Magnetic moments of KNa4CrO4 (Pmn21)

The starting structure is that of Na5MnO4 (Pmn21), with Mn replaced by Cr, and the Na on one of its sites replaced by K.

VASP relaxed the atoms and the lattice in PBE+U, with PBE PAW potentials (O, Na_pv, K_sv, Cr_pv), a 520 eV cutoff, Gaussian smearing of 0.05 eV, U = 3.7 eV on Cr d and 3×4×4 k-points along the computed cell's own vectors. r2SCAN was run once at that geometry, with no U, from the same starting spins. Its potential for Cr has the 3p shell in the core. The spins are collinear and spin–orbit coupling is left out, so no moment has an orbital part. An atom's moment is the part within a sphere round it, so the atoms' moments needn't add up to the cell's. In a test, such moments on V to Ni lay typically 0.2 to 0.4 μB from measured ordered moments. In a test, a search of spin orders like the one below ended with antiparallel spins for three in four known antiferromagnets, and with parallel ones for seven in eight ferromagnets.

Computing times, on virtual CPUs of a shared Intel Xeon server
Method | k-points | Work | Runs | Total CPU time
PBE+U (VASP) | 3×4×4 | 1 cell of 20 atoms, relaxed | 5 | 85 min
r2SCAN (VASP) | 3×4×4 | 1 cell of 20 atoms, fixed geometry | 1 | 38 min
A total includes any relaxation, mostly from another method's geometry, and further runs for band edges, spin states, other properties or references, whose cells and meshes can differ.

The PBE+U formation energy is against the pure elements, each relaxed by the same method but with no U on Cr. It includes the fitted corrections of Wang et al. (2021) that the Materials Project uses: −0.687 eV for each O and −1.999 eV for each Cr. In a test on known compounds, such values lay typically 0.05 eV per atom from measured enthalpies, and over 0.18 in one case of ten. It doesn't show whether the crystal is stable against other compounds.

The crystal is orthorhombic (Pmn21). Its 20-atom cell in POSCAR format:
KNa4CrO4
1.0
8.4941 0 0
0 6.0221 0
0 0 6.017
O Na K Cr
8 8 2 2
Direct
0.5 0.8797 0.6457
0 0.1203 0.1457
0.5 0.2046 0.1906
0 0.7954 0.6906
0.7114 0.2713 0.5891
0.7886 0.7287 0.0891
0.2114 0.7287 0.0891
0.2886 0.2713 0.5891
0.7002 0.618 0.7442
0.2002 0.382 0.2442
0.2998 0.618 0.7442
0.7998 0.382 0.2442
0.1746 0.9444 0.4239
0.8254 0.9444 0.4239
0.6746 0.0556 0.9239
0.3254 0.0556 0.9239
0.5 0.6778 0.2393
0 0.3222 0.7393
0.5 0.1664 0.5024
0 0.8336 0.0024

Spin moments in μB, in the same order of atoms:
PBE+U: −0.02 −0.02 −0.02 −0.02 0.01 0.01 0.01 0.01 0.00 0.00 0.00 0.00 0.00 0.00 0.00 0.00 0.00 0.00 2.85 2.85
r2SCAN: 0.00 0.00 0.00 0.00 0.03 0.03 0.03 0.03 0.00 0.00 0.00 0.00 0.00 0.00 0.00 0.00 0.01 0.01 2.74 2.74

Net spin moment of the 20-atom cell: PBE+U gives 6.00 μB, r2SCAN gives 6.00 μB
Formation energy: PBE+U gives −1.671 eV/atom
Volume: PBE+U gives 15.39 Å³ per atom

In PBE+U the state given has parallel spins, and a gap at the computed k-points. Its spins started with sizes of 4 μB on Cr. The crystal was first relaxed from a start with parallel spins, and one other pattern of signs was then tried at that geometry. The first state is the one given. The other had antiparallel spins that cancel, and lay 2 meV per atom of Cr above it. So small a difference leaves the true order open. The relaxation kept the symmetry of the atoms and their starting spins. Any distortions of under 0.02 Å were then averaged out.